Relaxed structures: ScInN2

Shear strain was applied to ScInN2 between [001] and [010]. The strain is the decrease of the right angle between them, in hundredths of a radian. Indices refer to the conventional cell of the ordered crystal (C2/m). On the cubic axes of the simpler crystal in which Sc and In aren't told apart, [001] is of the type <211> and [010] is of the type <110>. Only the atoms relaxed in the strained cells.

ScInN2 (C2/m), +0.75% shear strain between [001] and [010], relaxed in PBEsol:
{"group": "P-1", "cell": {"a": 3.233, "b": 5.567, "c": 5.583, "alpha": 98.68, "beta": 106.76, "gamma": 90.43}, "sites": [["In", "2i", 0.1257, 0.3715, 0.2517], ["N", "1a", 0, 0, 0], ["N", "1e", 0.5, 0.5, 0], ["N", "2i", 0.2454, 0.7624, 0.4924], ["Sc", "2i", 0.3761, 0.1267, 0.7514]]}

ScInN2 (C2/m), +1.5% shear strain between [001] and [010], relaxed in PBEsol:
{"group": "P-1", "cell": {"a": 3.233, "b": 5.567, "c": 5.582, "alpha": 98.56, "beta": 106.7, "gamma": 90.86}, "sites": [["In", "2i", 0.1255, 0.3715, 0.2517], ["N", "1a", 0, 0, 0], ["N", "1e", 0.5, 0.5, 0], ["N", "2i", 0.2445, 0.7624, 0.4924], ["Sc", "2i", 0.3765, 0.1267, 0.7513]]}

ScInN2 (C2/m), +2.25% shear strain between [001] and [010], relaxed in PBEsol:
{"group": "P-1", "cell": {"a": 3.233, "b": 5.568, "c": 5.58, "alpha": 98.44, "beta": 106.63, "gamma": 91.29}, "sites": [["In", "2i", 0.1253, 0.3715, 0.2517], ["N", "1a", 0, 0, 0], ["N", "1e", 0.5, 0.5, 0], ["N", "2i", 0.2437, 0.7625, 0.4924], ["Sc", "2i", 0.3769, 0.1266, 0.7513]]}
